Relaxed structures from a DFT study of Au on Si's site in SiO2 (P3221)

They can include metastable forms and reference structures, such as a clean host or a free molecule. Learned potentials proposed many of the starting structures, and made any amorphous part.

A periodic cell (AuO48Si23, charge -3), relaxed in DD-RSH-CAM:
72
Lattice="-4.9196 -8.521 0 -9.8392 0 0 0 0 -10.8317" pbc="T T T"
Si -13.441 -6.267 -10.819
Si -6.177 -1.941 -10.684
O -12.02 -6.035 -10.166
O -9.596 -1.962 -10.213
O -7.144 -5.964 -10.13
O -4.724 -1.666 -10.088
O -9.563 -6.754 -9.813
O -4.723 -6.608 -9.754
O -2.291 -2.501 -9.81
O -7.214 -2.471 -9.619
Si -11.01 -6.751 -9.1
Si -6.087 -6.364 -8.99
Si -3.645 -2.155 -9.036
O -11.351 -8.245 -8.86
Si -8.689 -2.425 -8.931
O -9.137 -3.971 -8.632
O -6.537 -7.724 -8.307
O -4.119 -3.475 -8.297
O -3.393 -1 -7.992
O -10.814 -5.715 -7.872
O -5.97 -5.194 -7.917
O -8.936 -1.653 -7.649
Au -12.854 -7.947 -7.54
Si -9.916 -4.516 -7.351
Si -5.076 -4.09 -7.165
Si -2.412 -0.031 -7.205
O -10.845 -3.467 -6.57
O -5.992 -2.955 -6.555
O -8.189 -7.54 -6.343
O -4.398 -7.333 -6.21
O -8.884 -5.057 -6.245
O -1.569 -0.92 -6.214
O -4.165 -4.741 -6.033
O -6.486 -0.421 -5.585
Si -10.88 -2.249 -5.538
Si -8.478 -6.322 -5.383
Si -3.824 -6.177 -5.364
Si -6.053 -1.851 -5.347
O -12.129 -6.091 -4.859
O -9.506 -1.982 -4.801
O -4.531 -1.924 -4.772
O -7.159 -5.957 -4.558
O -9.617 -6.721 -4.354
O -2.094 -2.631 -4.357
O -6.995 -2.589 -4.212
O -4.6 -6.237 -3.946
Si -11.072 -6.489 -3.752
Si -3.495 -2.288 -3.664
Si -8.437 -2.242 -3.665
Si -6.082 -6.29 -3.437
O -11.485 -7.706 -2.817
O -6.408 -7.728 -2.832
O -8.955 -3.51 -2.844
O -4.086 -3.49 -2.791
O -10.893 -5.252 -2.732
O -8.42 -0.996 -2.652
O -3.292 -1.056 -2.648
O -6.116 -5.184 -2.289
Si -9.973 -4.268 -1.899
Si -12.454 -8.483 -1.831
Si -7.367 -8.513 -1.835
Si -5.034 -4.161 -1.699
O -10.95 -3.235 -1.176
O -13.397 -7.444 -1.072
O -8.302 -7.448 -1.121
O -5.918 -3.112 -0.92
O -9.074 -5.022 -0.827
O -4.042 -4.919 -0.714
O -6.658 -0.716 -0.746
O -1.583 -0.731 -0.726
Si -8.52 -6.284 -0.038
Si -11.01 -2.113 -0.041
